Relaxed structures: NbW2CrP2

In NbW2CrP2, one Nb atom in 4 was replaced by Ti, Mn or Hf. All runs used one cell of 24 atoms, in which the atoms and the lattice relaxed.

Ti substituting for Nb in NbW2CrP2 (P4mm), 1 in 4, relaxed in PBE (doubtful: the cell, or its vacuum, may be too small for this result):
{"group": "I4mm", "cell": {"a": 6.363, "c": 17.252}, "sites": [["Cr", "8c", 0.2491, 0.2491, 0.4594], ["Nb", "2a", 0, 0, 0.8611], ["Nb", "4b", 0, 0.5, 0.3624], ["P", "2a", 0, 0, 0.2006], ["P", "2a", 0, 0, 0.7011], ["P", "4b", 0, 0.5, 0.2004], ["P", "8c", 0.247, 0.247, 0.3038], ["Ti", "2a", 0, 0, 0.3635], ["W", "2a", 0, 0, 0.0362], ["W", "2a", 0, 0, 0.5366], ["W", "4b", 0, 0.5, 0.0369], ["W", "8c", 0.2498, 0.2498, 0.1372]]}

Mn substituting for Nb in NbW2CrP2 (P4mm), 1 in 4, spin-polarized, relaxed in PBE (doubtful: the cell, or its vacuum, may be too small for this result):
{"group": "I4mm", "cell": {"a": 6.316, "c": 17.16}, "sites": [["Cr", "8c", 0.2468, 0.2468, 0.4594], ["Mn", "2a", 0, 0, 0.3531], ["Nb", "2a", 0, 0, 0.8601], ["Nb", "4b", 0, 0.5, 0.363], ["P", "2a", 0, 0, 0.205], ["P", "2a", 0, 0, 0.7033], ["P", "4b", 0, 0.5, 0.2032], ["P", "8c", 0.2412, 0.2412, 0.3015], ["W", "2a", 0, 0, 0.0356], ["W", "2a", 0, 0, 0.535], ["W", "4b", 0, 0.5, 0.0371], ["W", "8c", 0.248, 0.248, 0.1393]]}

Hf substituting for Nb in NbW2CrP2 (P4mm), 1 in 4, relaxed in PBE (doubtful: the cell, or its vacuum, may be too small for this result):
{"group": "I4mm", "cell": {"a": 6.396, "c": 17.334}, "sites": [["Cr", "8c", 0.2482, 0.2482, 0.9609], ["Hf", "2a", 0, 0, 0.3644], ["Nb", "2a", 0, 0, 0.8627], ["Nb", "4b", 0, 0.5, 0.3618], ["P", "2a", 0, 0, 0.1983], ["P", "2a", 0, 0, 0.7007], ["P", "4b", 0, 0.5, 0.1995], ["P", "8c", 0.2466, 0.2466, 0.8022], ["W", "2a", 0, 0, 0.0371], ["W", "2a", 0, 0, 0.538], ["W", "4b", 0, 0.5, 0.0373], ["W", "8c", 0.2491, 0.2491, 0.6373]]}
